Relaxed structures: ScZr5Co6

In ScZr5Co6, the spins of the Co atoms were started parallel, alternating in sign from one plane of Co to the next, or absent. Indices refer to the conventional cell of the ordered crystal (Immm). On the cubic axes of the simpler crystal in which Sc and Zr aren't told apart, (110) is of the type {111}. The atoms, the lattice and the sizes of the moments relaxed in each state.

ScZr5Co6 (Immm), no spin, relaxed in PBEsol (VASP):
{"group": "Immm", "cell": {"a": 4.429, "b": 6.239, "c": 13.28}, "sites": [["Co", "4h", 0, 0.243, 0.5], ["Co", "8l", 0, 0.2538, 0.1694], ["Sc", "2a", 0, 0, 0], ["Zr", "2d", 0, 0.5, 0], ["Zr", "4i", 0, 0, 0.3325], ["Zr", "4j", 0, 0.5, 0.3369]]}
